Tetragonal Zr2Ge2TeO from first principles

This crystal was modelled from Zr2Ge2SO (P4mm; itself made from ZrSiS by substitution) by replacing S by Te.

PBE: plane-wave DFT, gave the structure
MACE-MPA-0: machine-learned potential, relaxed for itself
r2SCAN: meta-GGA DFT, relaxed for itself

Computing times, on virtual CPUs of a shared Intel Xeon (Granite Rapids) server
Method | k-points | One run
PBE | 10×10×5 | 72 s on 1 CPU
r2SCAN | 10×10×5 | 51 s on 1 CPU
HSE06 | 6×6×3 | 2 min on 2 CPUs
MACE-MPA-0 | n/a | under 1 s on 1 CPU
One run is the wall time to compute the 6-atom cell from scratch, at fixed geometry with those k-points, plus any analysis of its bands, orbitals and charges, which differs between methods.

A machine-learned potential finds that this structure, once disturbed, distorts and gains at least 125 meV per atom. The density of states is a broadened average over interpolated bands, and can be 20% or more from the value at the Fermi level itself. The orbitals' densities at the program's own Fermi level add up to more than the PBE density of states. Two such values in three are over 10% too low, and some by half.

The crystal is tetragonal (P4mm). Its primitive cell in extended XYZ format, in Å:
6
Lattice="3.537 0 0 0 3.537 0 0 0 9.0773" pbc="T T T"
O 1.769 1.769 6.217
Te 0 0 3.545
Ge 0 1.769 8.923
Ge 1.769 0 8.923
Zr 0 0 6.65
Zr 1.769 1.769 2.052

At 0 K, PBE finds it unstable, with imaginary vibration at the zone centre (down to 191i cm⁻¹).

Formation energy (eV/atom): PBE gives −0.977, MACE-MPA-0 gives −1.031, r2SCAN gives −1.092
Volume per atom (Å³): PBE gives 18.93, MACE-MPA-0 gives 18.66, r2SCAN gives 18.67
Density of states at E_F (states/eV per atom): PBE gives 0.17, r2SCAN gives 0.14
Highest phonon at Γ (cm⁻¹): PBE gives 320, MACE-MPA-0 gives 296

It has no band gap in PBE, and the states at the Fermi level are mainly Zr d.